Trigonal Au3InSn4 from first principles

The starting structure is that of AuSn (P6_3/mmc), with 1/4 of the Au replaced by In in one ordered arrangement.

How was it computed?
The geometry is from PBEsol (VASP, 450 eV cutoff) under symmetry constraints. Values from the machine-learned potential PET-MAD-S 1.6 follow a separate relaxation.

Computing times, on virtual CPUs of a shared server
Method | k-points | One run
PBEsol (VASP) | 9×9×2 | 2.8 min on 8 CPUs
r2SCAN+rVV10 (VASP) | 9×9×2 | 22 min on 8 CPUs
PET-MAD-S 1.6 | n/a | under 1 s on 1 CPU
One run is the wall time to compute the 16-atom cell from scratch, at fixed geometry with those k-points, plus any analysis of its bands, orbitals and charges, which differs between methods.

A machine-learned potential finds that this structure, once disturbed, distorts and gains at least 5 meV per atom. The density of states is a broadened average over interpolated bands, and can be 20% or more from the value at the Fermi level itself.

Where are the atoms?
The crystal is trigonal (P-3m1). Its primitive cell in extended XYZ format, in Å:
16
Lattice="0 -3.7899 2.1881 0 3.7899 2.1881 -23.2835 0 0" pbc="T T T"
In -20.188 0 0
In -3.095 0 0
Sn -22.064 -1.263 2.188
Sn -18.383 1.263 2.188
Sn -4.9 -1.263 2.188
Sn -1.219 1.263 2.188
Sn -10.277 -1.263 2.188
Sn -7.481 1.263 2.188
Sn -15.802 -1.263 2.188
Sn -13.007 1.263 2.188
Au -17.198 0 0
Au 0 0 0
Au -8.884 0 0
Au -6.086 0 0
Au -14.4 0 0
Au -11.642 0 0

What is known of its stability?
At 0 K, PET-MAD-S 1.6 finds a vibration that is very soft or unstable.

What does the calculation predict?
Property | PBEsol | PET-MAD-S 1.6
Formation energy (eV/atom) | −0.142 | −0.078
Volume per atom (Å³) | 24.14 | 24.57
Bulk modulus (GPa) | n/a | 55
Density of states within 0.4 eV of E_F (states/eV per atom) | 0.41 | n/a

It has no band gap in PBEsol.